Relaxed structures: CoPtSi2

Films of CoPtSi2 with (100) faces were cut to different thicknesses. Each has the bulk's composition, and bare surfaces. Indices refer to the conventional cell of the ordered crystal (Pmn21). The in-plane lattice was held at the bulk's, and all atoms relaxed.

The (100) surface of CoPtSi2 (Pmn21), 5.1 Å film, relaxed in PBEsol:
12
Lattice="5.2455 0 0 0 5.8729 0 0 0 16.4226" pbc="T T F"
Pt 1.215 1.138 6.499
Si 0.363 3.338 6.6
Si 3.062 5.614 6.599
Co 3.91 1.76 6.821
Si 4.978 0.423 8.211
Si 2.226 2.423 8.211
Pt 3.917 4.08 8.211
Co 1.323 4.61 8.211
Co 3.91 1.76 9.602
Si 0.363 3.338 9.823
Si 3.062 5.614 9.823
Pt 1.215 1.138 9.924

The (100) surface of CoPtSi2 (Pmn21), 6.8 Å film, relaxed in PBEsol:
16
Lattice="5.2455 0 0 0 5.8729 0 0 0 18.134" pbc="T T F"
Pt 1.181 1.138 6.547
Si 0.383 3.335 6.57
Si 3.035 5.633 6.596
Co 3.892 1.759 6.818
Pt 3.933 4.072 8.122
Si 2.231 2.449 8.209
Co 1.316 4.646 8.181
Si 4.905 0.458 8.277
Si 0.34 3.394 9.857
Si 3.014 5.385 9.925
Pt 1.312 1.136 10.012
Co 3.93 1.71 9.953
Co 1.353 4.696 11.316
Si 2.211 2.697 11.538
Si 4.863 0.399 11.564
Pt 4.065 4.075 11.587

The (100) surface of CoPtSi2 (Pmn21), 8.6 Å film, relaxed in PBEsol:
20
Lattice="5.2455 0 0 0 5.8729 0 0 0 19.8453" pbc="T T F"
Pt 1.201 1.134 6.578
Si 0.394 3.325 6.584
Si 3.04 5.602 6.58
Co 3.888 1.762 6.761
Si 2.271 2.476 8.194
Pt 3.965 4.084 8.161
Co 1.331 4.65 8.17
Si 4.865 0.471 8.25
Pt 1.294 1.118 9.923
Co 3.929 1.766 9.923
Si 0.411 3.445 9.923
Si 2.979 5.39 9.923
Si 4.865 0.471 11.595
Si 2.271 2.476 11.651
Pt 3.965 4.084 11.685
Co 1.331 4.65 11.675
Co 3.888 1.762 13.084
Pt 1.201 1.134 13.268
Si 0.394 3.325 13.262
Si 3.04 5.602 13.265

The (100) surface of CoPtSi2 (Pmn21), 10.3 Å film, relaxed in PBEsol:
24
Lattice="5.2455 0 0 0 5.8729 0 0 0 21.5566" pbc="T T F"
Pt 1.186 1.14 6.553
Si 0.364 3.326 6.585
Si 3.028 5.608 6.624
Co 3.878 1.755 6.808
Co 1.329 4.661 8.142
Si 2.237 2.463 8.201
Pt 3.953 4.07 8.197
Si 4.891 0.454 8.252
Co 3.909 1.749 9.894
Si 0.447 3.453 9.908
Si 2.948 5.426 9.906
Pt 1.259 1.132 9.977
Si 4.799 0.516 11.649
Pt 3.986 4.068 11.58
Si 2.297 2.49 11.651
Co 1.336 4.686 11.663
Si 0.355 3.39 13.304
Pt 1.292 1.134 13.36
Co 3.917 1.724 13.414
Si 3.008 5.4 13.355
Co 1.368 4.692 14.748
Si 2.217 2.672 14.932
Si 4.882 0.389 14.972
Pt 4.059 4.077 15.003
